Relaxed structures: GaAlN2

Films of GaAlN2 with (110) faces were cut to different thicknesses. Each has the bulk's composition, and bare surfaces. Indices refer to the conventional cell of the ordered crystal (P4/mmm). On the cubic axes of the simpler crystal in which Al and Ga aren't told apart, (110) is of the type {100}. The in-plane lattice was held at the bulk's, and all atoms relaxed.

The (110) surface of GaAlN2 (P4/mmm), 10.4 Å film, relaxed in PBEsol (VASP):
20
Lattice="4.1428 0 0 0 4.1397 0 0 0 21.2831" pbc="T T F"
N 0 0 6.426
Ga 0 2.07 6.477
N 2.071 2.07 6.538
Al 2.071 0 6.607
Ga 0 0 8.549
N 2.071 0 8.595
N 0 2.07 8.564
Al 2.071 2.07 8.582
N 0 0 10.642
Al 2.071 0 10.642
Ga 0 2.07 10.642
N 2.071 2.07 10.642
Ga 0 0 12.734
N 2.071 0 12.688
N 0 2.07 12.719
Al 2.071 2.07 12.701
Al 2.071 0 14.676
N 2.071 2.07 14.745
Ga 0 2.07 14.806
N 0 0 14.857
